Relaxed structures: CaRhN

In CaRhN, every Rh atom was replaced by Ga, Ru or Ir. Each began in the structure of CaRhN, and the atoms and the lattice relaxed within its symmetry.

CaRhN (P42/mmc), relaxed in PBEsol (our DFT code):
{"group": "P4_2/mmc", "cell": {"a": 3.73, "c": 6.725}, "sites": [["Ca", "2e", 0, 0, 0.25], ["N", "2c", 0, 0.5, 0], ["Rh", "2b", 0.5, 0.5, 0]]}

CaRhN (P42/mmc), relaxed in LDA (Quantum ESPRESSO):
{"group": "P4_2/mmc", "cell": {"a": 3.716, "c": 6.517}, "sites": [["Ca", "2e", 0, 0, 0.25], ["N", "2c", 0, 0.5, 0], ["Rh", "2b", 0.5, 0.5, 0]]}

CaRhN (P42/mmc), relaxed in SCAN+rVV10 (VASP):
{"group": "P4_2/mmc", "cell": {"a": 3.732, "c": 6.846}, "sites": [["Ca", "2e", 0, 0, 0.25], ["N", "2c", 0, 0.5, 0], ["Rh", "2b", 0.5, 0.5, 0]]}

CaRhN (P42/mmc), relaxed in r2SCAN+SOC (our DFT code):
{"group": "P4_2/mmc", "cell": {"a": 3.745, "c": 6.854}, "sites": [["Ca", "2e", 0, 0, 0.25], ["N", "2c", 0, 0.5, 0], ["Rh", "2b", 0.5, 0.5, 0]]}

CaRhN (P42/mmc), relaxed in HISS (our DFT code):
{"group": "P4_2/mmc", "cell": {"a": 3.691, "c": 7.142}, "sites": [["Ca", "2e", 0, 0, 0.25], ["N", "2c", 0, 0.5, 0], ["Rh", "2b", 0.5, 0.5, 0]]}

CaGaN (P42/mmc), unstable to distortion according to a learned potential, relaxed in r2SCAN (our DFT code):
{"group": "P4_2/mmc", "cell": {"a": 3.884, "c": 6.674}, "sites": [["Ca", "2e", 0, 0, 0.25], ["Ga", "2b", 0.5, 0.5, 0], ["N", "2c", 0, 0.5, 0]]}

CaGaN (P42/mmc), unstable to distortion according to a learned potential, relaxed in PBEsol (our DFT code):
{"group": "P4_2/mmc", "cell": {"a": 3.875, "c": 6.572}, "sites": [["Ca", "2e", 0, 0, 0.25], ["Ga", "2b", 0.5, 0.5, 0], ["N", "2c", 0, 0.5, 0]]}

CaGaN (P42/mmc), unstable to distortion according to a learned potential, relaxed in LDA (Quantum ESPRESSO):
{"group": "P4_2/mmc", "cell": {"a": 3.831, "c": 6.454}, "sites": [["Ca", "2e", 0, 0, 0.25], ["Ga", "2b", 0.5, 0.5, 0], ["N", "2c", 0, 0.5, 0]]}

CaGaN (P42/mmc), unstable to distortion according to a learned potential, relaxed in SCAN+rVV10 (VASP):
{"group": "P4_2/mmc", "cell": {"a": 3.884, "c": 6.656}, "sites": [["Ca", "2e", 0, 0, 0.25], ["Ga", "2b", 0.5, 0.5, 0], ["N", "2c", 0, 0.5, 0]]}

CaGaN (P42/mmc), unstable to distortion according to a learned potential, relaxed in r2SCAN+SOC (our DFT code):
{"group": "P4_2/mmc", "cell": {"a": 3.883, "c": 6.674}, "sites": [["Ca", "2e", 0, 0, 0.25], ["Ga", "2b", 0.5, 0.5, 0], ["N", "2c", 0, 0.5, 0]]}

CaGaN (P42/mmc), unstable to distortion according to a learned potential, relaxed in HSE06 (our DFT code):
{"group": "P4_2/mmc", "cell": {"a": 3.898, "c": 6.713}, "sites": [["Ca", "2e", 0, 0, 0.25], ["Ga", "2b", 0.5, 0.5, 0], ["N", "2c", 0, 0.5, 0]]}

CaGaN (P42/mmc), unstable to distortion according to a learned potential, relaxed in HISS (our DFT code):
{"group": "P4_2/mmc", "cell": {"a": 3.871, "c": 6.717}, "sites": [["Ca", "2e", 0, 0, 0.25], ["Ga", "2b", 0.5, 0.5, 0], ["N", "2c", 0, 0.5, 0]]}

CaRuN (P42/mmc), unstable to distortion according to a learned potential, relaxed in PBEsol (our DFT code):
{"group": "P4_2/mmc", "cell": {"a": 3.737, "c": 6.609}, "sites": [["Ca", "2e", 0, 0, 0.25], ["N", "2c", 0, 0.5, 0], ["Ru", "2b", 0.5, 0.5, 0]]}

CaRuN (P42/mmc), unstable to distortion according to a learned potential, relaxed in LDA (Quantum ESPRESSO):
{"group": "P4_2/mmc", "cell": {"a": 3.714, "c": 6.477}, "sites": [["Ca", "2e", 0, 0, 0.25], ["N", "2c", 0, 0.5, 0], ["Ru", "2b", 0.5, 0.5, 0]]}

CaRuN (P42/mmc), unstable to distortion according to a learned potential, relaxed in SCAN+rVV10 (VASP):
{"group": "P4_2/mmc", "cell": {"a": 3.74, "c": 6.714}, "sites": [["Ca", "2e", 0, 0, 0.25], ["N", "2c", 0, 0.5, 0], ["Ru", "2b", 0.5, 0.5, 0]]}

CaRuN (P42/mmc), unstable to distortion according to a learned potential, relaxed in r2SCAN+SOC (our DFT code):
{"group": "P4_2/mmc", "cell": {"a": 3.754, "c": 6.711}, "sites": [["Ca", "2e", 0, 0, 0.25], ["N", "2c", 0, 0.5, 0], ["Ru", "2b", 0.5, 0.5, 0]]}

CaRuN (P42/mmc), unstable to distortion according to a learned potential, relaxed in HSE06 (our DFT code):
{"group": "P4_2/mmc", "cell": {"a": 3.746, "c": 6.649}, "sites": [["Ca", "2e", 0, 0, 0.25], ["N", "2c", 0, 0.5, 0], ["Ru", "2b", 0.5, 0.5, 0]]}

CaRuN (P42/mmc), unstable to distortion according to a learned potential, relaxed in HISS (our DFT code):
{"group": "P4_2/mmc", "cell": {"a": 3.745, "c": 6.605}, "sites": [["Ca", "2e", 0, 0, 0.25], ["N", "2c", 0, 0.5, 0], ["Ru", "2b", 0.5, 0.5, 0]]}

CaIrN (P42/mmc), relaxed in PBEsol (our DFT code):
{"group": "P4_2/mmc", "cell": {"a": 3.746, "c": 6.628}, "sites": [["Ca", "2e", 0, 0, 0.25], ["Ir", "2b", 0.5, 0.5, 0], ["N", "2c", 0, 0.5, 0]]}

CaIrN (P42/mmc), relaxed in LDA (Quantum ESPRESSO):
{"group": "P4_2/mmc", "cell": {"a": 3.731, "c": 6.449}, "sites": [["Ca", "2e", 0, 0, 0.25], ["Ir", "2b", 0.5, 0.5, 0], ["N", "2c", 0, 0.5, 0]]}

CaIrN (P42/mmc), relaxed in SCAN+rVV10 (VASP):
{"group": "P4_2/mmc", "cell": {"a": 3.726, "c": 6.779}, "sites": [["Ca", "2e", 0, 0, 0.25], ["Ir", "2b", 0.5, 0.5, 0], ["N", "2c", 0, 0.5, 0]]}

CaIrN (P42/mmc), relaxed in r2SCAN+SOC (our DFT code):
{"group": "P4_2/mmc", "cell": {"a": 3.72, "c": 7.147}, "sites": [["Ca", "2e", 0, 0, 0.25], ["Ir", "2b", 0.5, 0.5, 0], ["N", "2c", 0, 0.5, 0]]}

CaIrN (P42/mmc), relaxed in HSE06 (our DFT code) (doubtful: it relaxed to a cell whose proportions differ from the given one's by over 8%):
{"group": "P4_2/mmc", "cell": {"a": 3.695, "c": 7.302}, "sites": [["Ca", "2e", 0, 0, 0.25], ["Ir", "2b", 0.5, 0.5, 0], ["N", "2c", 0, 0.5, 0]]}

CaIrN (P42/mmc), relaxed in HISS (our DFT code) (doubtful: it relaxed to a cell whose proportions differ from the given one's by over 8%):
{"group": "P4_2/mmc", "cell": {"a": 3.683, "c": 7.314}, "sites": [["Ca", "2e", 0, 0, 0.25], ["Ir", "2b", 0.5, 0.5, 0], ["N", "2c", 0, 0.5, 0]]}
